Relaxed structures: CdRhF6

In CdRhF6, every F atom was replaced by H, Cl or Br. Each began in the structure of CdRhF6, and the atoms and the lattice relaxed within its symmetry.

CdRhF6 (R-3), spin-polarized, relaxed in r2SCAN (VASP):
{"group": "R-3", "cell": {"a": 5.105, "c": 14.495}, "sites": [["Cd", "3a", 0, 0, 0], ["F", "18f", 0.0136, 0.3109, 0.4222], ["Rh", "3b", 0, 0, 0.5]]}

CdRhF6 (R-3), spin-polarized, relaxed in PBEsol (Quantum ESPRESSO):
{"group": "R-3", "cell": {"a": 5.166, "c": 14.389}, "sites": [["Cd", "3a", 0, 0, 0], ["F", "18f", 0.0044, 0.3041, 0.4224], ["Rh", "3b", 0, 0, 0.5]]}

CdRhF6 (R-3), spin-polarized, relaxed in vdW-DF-C09 (SIESTA):
{"group": "R-3", "cell": {"a": 4.975, "c": 14.087}, "sites": [["Cd", "3a", 0, 0, 0], ["F", "18f", 0.0016, 0.3755, 0.9122], ["Rh", "3b", 0, 0, 0.5]]}

CdRhH6 (R-3), unstable to distortion according to a learned potential, relaxed in PBEsol (Quantum ESPRESSO):
{"group": "R-3", "cell": {"a": 4.721, "c": 9.987}, "sites": [["Cd", "3a", 0, 0, 0], ["H", "18f", 0.0052, 0.3801, 0.9019], ["Rh", "3b", 0, 0, 0.5]]}

CdRhH6 (R-3), unstable to distortion according to a learned potential, relaxed in vdW-DF-C09 (SIESTA):
{"group": "R-3", "cell": {"a": 4.721, "c": 9.915}, "sites": [["Cd", "3a", 0, 0, 0], ["H", "18f", 0.0077, 0.3863, 0.9049], ["Rh", "3b", 0, 0, 0.5]]}

CdRhCl6 (R-3), relaxed in PBEsol (Quantum ESPRESSO):
{"group": "R-3", "cell": {"a": 6.058, "c": 16.409}, "sites": [["Cd", "3a", 0, 0, 0], ["Cl", "18f", 0.0052, 0.6384, 0.0874], ["Rh", "3b", 0, 0, 0.5]]}

CdRhCl6 (R-3), relaxed in vdW-DF-C09 (SIESTA):
{"group": "R-3", "cell": {"a": 5.998, "c": 16.109}, "sites": [["Cd", "3a", 0, 0, 0], ["Cl", "18f", 0.0082, 0.3747, 0.9131], ["Rh", "3b", 0, 0, 0.5]]}

CdRhBr6 (R-3), relaxed in PBEsol (Quantum ESPRESSO):
{"group": "R-3", "cell": {"a": 6.417, "c": 17.24}, "sites": [["Br", "18f", 0.0005, 0.636, 0.087], ["Cd", "3a", 0, 0, 0], ["Rh", "3b", 0, 0, 0.5]]}

CdRhBr6 (R-3), relaxed in vdW-DF-C09 (SIESTA):
{"group": "R-3", "cell": {"a": 6.373, "c": 16.996}, "sites": [["Br", "18f", 0.0096, 0.3725, 0.9133], ["Cd", "3a", 0, 0, 0], ["Rh", "3b", 0, 0, 0.5]]}
